Crystal record: Mo5Ni6Al (Immm)

This crystal was modelled from Fe5Ni6Al (Immm) by replacing Fe by Mo.

How was it computed?
The geometry is from PBEsol (our DFT code, 420 eV cutoff) under symmetry constraints. Single-point runs followed with the hybrid HSE03 (our DFT code). Values from the machine-learned potential MACE-MPA-0 and r2SCAN (our DFT code) follow a separate relaxation.

Computing times, on virtual CPUs of a shared AMD EPYC server
Method | k-points | One run
PBEsol (our DFT code) | 9×9×9 | 2.1 min on 1 CPU
r2SCAN (our DFT code) | 9×9×9 | 52 s on 2 CPUs
TM (VASP) | 9×9×9 | not given
HSE03 (our DFT code) | 9×9×9 | 66 s on 16 CPUs
MACE-MPA-0 | n/a | under 1 s on 1 CPU
PBEsol+DMFT (w2dynamics) | 10×10×10 | not given
One run is the wall time to compute the 12-atom cell from scratch, at fixed geometry with those k-points, plus any analysis of its bands, orbitals and charges, which differs between methods. DMFT's k-points and times are for primitive cells, which can have fewer atoms, and one run covers its bands and all the iterations of its loop.

The properties listed below are for a state with no moment on Ni. HSE03 tends to make a metal's bands too wide and its moments too large, so a GGA is often nearer to measurement. HSE03 is the screened hybrid HSE with about the range that was first printed for it, which is shorter than HSE06's. The density of states is a broadened average over interpolated bands, and can be 20% or more from the value at the Fermi level itself.

What does the calculation predict?
Property | Method and value
Formation energy (eV/atom) | PBEsol gives −0.077, MACE-MPA-0 gives −0.050, r2SCAN gives −0.025
Volume per atom (Å³) | PBEsol gives 12.65, MACE-MPA-0 gives 13.03, r2SCAN gives 12.81
Bulk modulus (GPa) | MACE-MPA-0 gives 207, r2SCAN gives 235
Density of states within 0.4 eV of E_F (states/eV per atom) | PBEsol gives 0.94, HSE03 gives 0.72, r2SCAN gives 0.91
Shear modulus (GPa) | MACE-MPA-0 gives 68, r2SCAN gives 83
Debye temperature from elasticity (K) | MACE-MPA-0 gives 390, r2SCAN gives 427

It has no band gap in PBEsol, and the states at the Fermi level are mainly Mo d and Ni d. It has none in HSE03 either. The force field EAM has no result, as it relaxes the crystal to another structure. Dynamical mean-field theory (PBEsol+DMFT in w2dynamics; U = 3.2 eV and J = 0.53 eV on Mo d; U = 8.5 eV and J = 0.93 eV on Ni d) describes the paramagnet at 600 K. Such results depend on U and J. The paramagnet is a Fermi liquid. It has a mass enhancement of 1.3 and no large unscreened d moment.

What is known of its stability?
At 0 K, r2SCAN finds no imaginary vibration at the zone centre.

Where are the atoms?
The crystal is orthorhombic, Immm (No. 71), with a = 3.695 Å, b = 7.429 Å, c = 11.061 Å. Its sites are Al 2d (0, 1/2, 0); Mo 2a (0, 0, 0), 4i (0, 0, 0.3232), 4j (1/2, 0, 0.1619); Ni 4h (0, 0.238, 1/2), 8l (0, 0.255, 0.1661).